Co2Ni (I4/mmm)

The starting structure is that of Co (Fm-3m), with 1/3 of the Co replaced by Ni in one ordered arrangement.

The geometry is from PBEsol (Quantum ESPRESSO, 45 Ry cutoff) under symmetry constraints. Single-point runs followed with r2SCAN (VASP). Values from the machine-learned potential PET-OMat-S follow a separate relaxation.

Computing times, on virtual CPUs of a shared AMD EPYC server
Method | k-points | One run
PBEsol (Quantum ESPRESSO) | 14×14×14 | 76 s on 8 CPUs
r2SCAN (VASP) | 14×14×14 | not given
PET-OMat-S | n/a | under 1 s on 1 CPU
PBEsol+DMFT (w2dynamics) | 14×14×14 | not given
One run is the wall time to compute the 3-atom cell from scratch, at fixed geometry with those k-points, plus any analysis of its bands, orbitals and charges, which differs between methods. DMFT's k-points and times are for primitive cells, which can have fewer atoms, and one run covers its bands and all the iterations of its loop.

The density of states is a broadened average over interpolated bands, and can be 20% or more from the value at the Fermi level itself. Bulk Co2Ni was computed with parallel spins. At its relaxed geometry under PBEsol, the lower of two antiparallel starts ends about 45 meV per magnetic atom higher, and no other order was tried.

Property | Method and value
Formation energy (eV/atom) | PBEsol gives 0.008, PET-OMat-S gives 0.004
Spin moment per atom (μB) | PBEsol gives 1.32, r2SCAN gives 1.44
Volume per atom (Å³) | PBEsol gives 10.38, PET-OMat-S gives 10.81
Bulk modulus (GPa) | PET-OMat-S gives 174
Density of states at E_F (states/eV per atom) | PBEsol gives 1.10, r2SCAN gives 0.82
Highest phonon at Γ (cm⁻¹) | PET-OMat-S gives 261

It has no band gap in PBEsol, and the states at the Fermi level are mainly Co d and Ni d. Dynamical mean-field theory (PBEsol+DMFT in w2dynamics; U = 7.3 eV and J = 0.88 eV on Co d; U = 8.5 eV and J = 0.93 eV on Ni d) describes the paramagnet at 600 K. Such results depend on U and J. The paramagnet is a Fermi liquid. It has a mass enhancement of 2.2 and unscreened d moments of up to 0.8 μB.

A sample of this composition has been made, with a cell that fits Fm-3m (Nesterov et al., 2022).

At 0 K, PBEsol in the program VASP finds no imaginary vibration at the zone centre.

data_Co2Ni
_symmetry_space_group_name_H-M 'I4/mmm'
_symmetry_Int_Tables_number 139
_cell_length_a 2.445
_cell_length_b 2.445
_cell_length_c 10.42
_cell_angle_alpha 90
_cell_angle_beta 90
_cell_angle_gamma 90
loop_
_atom_site_label
_atom_site_fract_x
_atom_site_fract_y
_atom_site_fract_z
Co1 0 0 0.168
Ni1 0 0 0.5